Crystal record: HfCoB2 (I-4m2)

This crystal was modelled from MnCoB2 (I-4m2; itself made from FeB by substitution) by replacing Mn by Hf.

The DFT code relaxed the cell in PBEsol, with the DFT code's soft PAW datasets, plane waves to 420 eV, Gaussian smearing of 0.1 eV. A copy was also relaxed with the machine-learned potential SevenNet-l3i5.

Computing times, on virtual CPUs of a shared Intel Xeon (Granite Rapids) server
Method | k-points | One run
PBEsol | 12×12×12 | 3.6 min on 1 CPU
r2SCAN | 12×12×12 | 3.3 min on 1 CPU
SevenNet-l3i5 | n/a | 1 s on 1 CPU
One run is the wall time to compute the 8-atom cell from scratch, at fixed geometry with those k-points, plus any analysis of its bands, orbitals and charges, which differs between methods.

The density of states is a broadened average over interpolated bands, and can be 20% or more from the value at the Fermi level itself. The properties listed below are for a state with no moment on Co.

Property | PBEsol | SevenNet-l3i5
Formation energy (eV/atom) | −0.504 | −0.480
Volume per atom (Å³) | 10.22 | 10.39
Bulk modulus (GPa) | n/a | 243
Density of states at E_F (states/eV per atom) | 0.70 | n/a

It has no band gap in PBEsol, and the states at the Fermi level are mainly Co d and Hf d.

At 0 K, SevenNet-l3i5 finds no imaginary vibration in a supercell of 32 atoms.

The crystal is tetragonal (I-4m2). Its primitive cell in extended XYZ format, in Å:
8
Lattice="0 -3.1211 0 -3.1211 0 0 -1.5606 -1.5606 -8.3901" pbc="T T T"
B -1.561 -1.561 -2.962
B -3.121 -1.561 -6.281
B -3.121 -1.561 -2.109
B -3.121 -3.121 -5.428
Hf -1.561 -3.121 -7.323
Hf -1.561 -3.121 -1.067
Co -3.121 -3.121 -3.419
Co -1.561 -1.561 -4.971